Sb4Ga3As7 (R3m)

This crystal was modelled from In4Ga3As7 (R3m; itself made from InAs by substitution) by rearranging the Ga and In atoms into a pattern of space group R3m, then replacing In by Sb.

The geometry is from PBE (VASP, 450 eV cutoff) under symmetry constraints. Values from the machine-learned potential MACE-MPA-0 follow a separate relaxation.

Computing times, on virtual CPUs of a shared server
Method | k-points | One run
PBE (VASP) | 9×9×9 | 2.6 min on 12 CPUs
SCAN (VASP) | 9×9×9 | 38 min on 16 CPUs
MACE-MPA-0 | n/a | under 1 s on 1 CPU
One run is the wall time to compute the 14-atom cell from scratch, at fixed geometry with those k-points, plus any analysis of its bands, orbitals and charges, which differs between methods.

An atom moved by 1.3 Å as the cell relaxed, so its bonds may not be those that it was built with. The cell's proportions changed by 33% as it relaxed. A machine-learned potential finds that this structure, once disturbed, distorts and gains at least 75 meV per atom. The density of states is a broadened average over interpolated bands, and can be 20% or more from the value at the Fermi level itself.

The crystal is trigonal (R3m). Its primitive cell in fractional coordinates:
a, b, c = 4, 4, 30.611 Å; α, β, γ = 93.75°, 90°, 120°
Ga 0.3926 0.7853 0.1779
Ga 0.6894 0.3788 0.0681
Ga 0.096 0.192 0.288
Sb 0.5313 0.0625 0.5938
Sb 0.2587 0.5174 0.7761
Sb 0.8068 0.6135 0.4203
Sb 0.9797 0.9595 0.9392
As 0.0136 0.0271 0.0407
As 0.7169 0.4337 0.1506
As 0.4202 0.8404 0.2606
As 0.1242 0.2484 0.3726
As 0.8485 0.697 0.5456
As 0.5759 0.1519 0.7278
As 0.2969 0.5938 0.8907

Property | PBE | MACE-MPA-0
Formation energy (eV/atom) | −0.040 | −0.067
Volume per atom (Å³) | 30.21 | 29.91
Density of states within 0.4 eV of E_F (states/eV per atom) | 0.28 | n/a

It has no band gap in PBE.

At 0 K, MACE-MPA-0 finds a vibration that is very soft or unstable.